Relaxed structures: NbS2

Hydrostatic pressure was applied to NbS2. The atoms and the lattice relaxed at each pressure.

NbS2 (P63/mmc), at 2 GPa, relaxed in PBE+D3(BJ) (VASP):
{"group": "P6_3/mmc", "cell": {"a": 3.282, "c": 11.613}, "sites": [["Nb", "2c", "1/3", "2/3", 0.25], ["S", "4f", "1/3", "2/3", 0.6154]]}

NbS2 (P63/mmc), at 4 GPa, relaxed in PBE+D3(BJ) (VASP):
{"group": "P6_3/mmc", "cell": {"a": 3.263, "c": 11.434}, "sites": [["Nb", "2c", "1/3", "2/3", 0.25], ["S", "4f", "1/3", "2/3", 0.6132]]}

NbS2 (P63/mmc), at 6 GPa, relaxed in PBE+D3(BJ) (VASP):
{"group": "P6_3/mmc", "cell": {"a": 3.245, "c": 11.298}, "sites": [["Nb", "2c", "1/3", "2/3", 0.25], ["S", "4f", "1/3", "2/3", 0.6115]]}

NbS2 (P63/mmc), at 8 GPa, relaxed in PBE+D3(BJ) (VASP):
{"group": "P6_3/mmc", "cell": {"a": 3.228, "c": 11.189}, "sites": [["Nb", "2c", "1/3", "2/3", 0.25], ["S", "4f", "1/3", "2/3", 0.6101]]}
